Relaxed structures: Ti3Cu2Al

In Ti3Cu2Al, every Cu atom was replaced by Ni, Ru or Ag. Each began in the structure of Ti3Cu2Al, and the atoms and the lattice relaxed within its symmetry.

Ti3Cu2Al (P4/mmm), relaxed in PBEsol:
{"group": "P4/mmm", "cell": {"a": 2.788, "c": 11.128}, "sites": [["Al", "1d", 0.5, 0.5, 0.5], ["Cu", "2h", 0.5, 0.5, 0.1603], ["Ti", "1a", 0, 0, 0], ["Ti", "2g", 0, 0, 0.3218]]}

Ti3Cu2Al (P4/mmm), relaxed in r2SCAN+rVV10:
{"group": "P4/mmm", "cell": {"a": 2.807, "c": 11.109}, "sites": [["Al", "1d", 0.5, 0.5, 0.5], ["Cu", "2h", 0.5, 0.5, 0.1595], ["Ti", "1a", 0, 0, 0], ["Ti", "2g", 0, 0, 0.3217]]}

Ti3Cu2Al (P4/mmm), relaxed in HSE06:
{"group": "P4/mmm", "cell": {"a": 2.835, "c": 11.085}, "sites": [["Al", "1d", 0.5, 0.5, 0.5], ["Cu", "2h", 0.5, 0.5, 0.1595], ["Ti", "1a", 0, 0, 0], ["Ti", "2g", 0, 0, 0.3238]]}

Ti3Ni2Al (P4/mmm), relaxed in PBEsol:
{"group": "P4/mmm", "cell": {"a": 2.865, "c": 10.263}, "sites": [["Al", "1d", 0.5, 0.5, 0.5], ["Ni", "2h", 0.5, 0.5, 0.1429], ["Ti", "1a", 0, 0, 0], ["Ti", "2g", 0, 0, 0.3083]]}

Ti3Ni2Al (P4/mmm), relaxed in r2SCAN+rVV10:
{"group": "P4/mmm", "cell": {"a": 2.876, "c": 10.295}, "sites": [["Al", "1d", 0.5, 0.5, 0.5], ["Ni", "2h", 0.5, 0.5, 0.1405], ["Ti", "1a", 0, 0, 0], ["Ti", "2g", 0, 0, 0.3082]]}

Ti3Ni2Al (P4/mmm), relaxed in HSE06:
{"group": "P4/mmm", "cell": {"a": 2.875, "c": 10.381}, "sites": [["Al", "1d", 0.5, 0.5, 0.5], ["Ni", "2h", 0.5, 0.5, 0.1366], ["Ti", "1a", 0, 0, 0], ["Ti", "2g", 0, 0, 0.3082]]}

Ti3Ru2Al (P4/mmm), relaxed in r2SCAN:
{"group": "P4/mmm", "cell": {"a": 3.109, "c": 9.242}, "sites": [["Al", "1d", 0.5, 0.5, 0.5], ["Ru", "2h", 0.5, 0.5, 0.1658], ["Ti", "1a", 0, 0, 0], ["Ti", "2g", 0, 0, 0.3212]]}

Ti3Ru2Al (P4/mmm), relaxed in PBEsol:
{"group": "P4/mmm", "cell": {"a": 3.08, "c": 9.257}, "sites": [["Al", "1d", 0.5, 0.5, 0.5], ["Ru", "2h", 0.5, 0.5, 0.1645], ["Ti", "1a", 0, 0, 0], ["Ti", "2g", 0, 0, 0.3195]]}

Ti3Ru2Al (P4/mmm), relaxed in r2SCAN+rVV10:
{"group": "P4/mmm", "cell": {"a": 3.101, "c": 9.223}, "sites": [["Al", "1d", 0.5, 0.5, 0.5], ["Ru", "2h", 0.5, 0.5, 0.1657], ["Ti", "1a", 0, 0, 0], ["Ti", "2g", 0, 0, 0.3213]]}

Ti3Ru2Al (P4/mmm), relaxed in HSE06:
{"group": "P4/mmm", "cell": {"a": 3.11, "c": 9.116}, "sites": [["Al", "1d", 0.5, 0.5, 0.5], ["Ru", "2h", 0.5, 0.5, 0.1671], ["Ti", "1a", 0, 0, 0], ["Ti", "2g", 0, 0, 0.3236]]}

Ti3Ag2Al (P4/mmm), relaxed in PBEsol:
{"group": "P4/mmm", "cell": {"a": 2.815, "c": 12.188}, "sites": [["Ag", "2h", 0.5, 0.5, 0.1689], ["Al", "1d", 0.5, 0.5, 0.5], ["Ti", "1a", 0, 0, 0], ["Ti", "2g", 0, 0, 0.3402]]}

Ti3Ag2Al (P4/mmm), relaxed in r2SCAN+rVV10:
{"group": "P4/mmm", "cell": {"a": 2.828, "c": 12.261}, "sites": [["Ag", "2h", 0.5, 0.5, 0.1689], ["Al", "1d", 0.5, 0.5, 0.5], ["Ti", "1a", 0, 0, 0], ["Ti", "2g", 0, 0, 0.3409]]}

Ti3Ag2Al (P4/mmm), relaxed in HSE06:
{"group": "P4/mmm", "cell": {"a": 2.847, "c": 12.301}, "sites": [["Ag", "2h", 0.5, 0.5, 0.1691], ["Al", "1d", 0.5, 0.5, 0.5], ["Ti", "1a", 0, 0, 0], ["Ti", "2g", 0, 0, 0.3421]]}

Ti3Ru2Al (P4/mmm), held on the lattice of Ti3Cu2Al, relaxed in r2SCAN:
{"group": "P4/mmm", "cell": {"a": 2.816, "c": 11.137}, "sites": [["Al", "1d", 0.5, 0.5, 0.5], ["Ru", "2h", 0.5, 0.5, 0.1504], ["Ti", "1a", 0, 0, 0], ["Ti", "2g", 0, 0, 0.3052]]}

Ti3Ru2Al (P4/mmm), held on the lattice of Ti3Cu2Al, relaxed in PBEsol:
{"group": "P4/mmm", "cell": {"a": 2.788, "c": 11.128}, "sites": [["Al", "1d", 0.5, 0.5, 0.5], ["Ru", "2h", 0.5, 0.5, 0.1509], ["Ti", "1a", 0, 0, 0], ["Ti", "2g", 0, 0, 0.3061]]}

Ti3Ru2Al (P4/mmm), held on the lattice of Ti3Cu2Al, relaxed in r2SCAN+rVV10:
{"group": "P4/mmm", "cell": {"a": 2.807, "c": 11.11}, "sites": [["Al", "1d", 0.5, 0.5, 0.5], ["Ru", "2h", 0.5, 0.5, 0.1504], ["Ti", "1a", 0, 0, 0], ["Ti", "2g", 0, 0, 0.3056]]}

Ti3Ru2Al (P4/mmm), held on the lattice of Ti3Cu2Al, relaxed in HSE06:
{"group": "P4/mmm", "cell": {"a": 2.835, "c": 11.085}, "sites": [["Al", "1d", 0.5, 0.5, 0.5], ["Ru", "2h", 0.5, 0.5, 0.1487], ["Ti", "1a", 0, 0, 0], ["Ti", "2g", 0, 0, 0.3003]]}
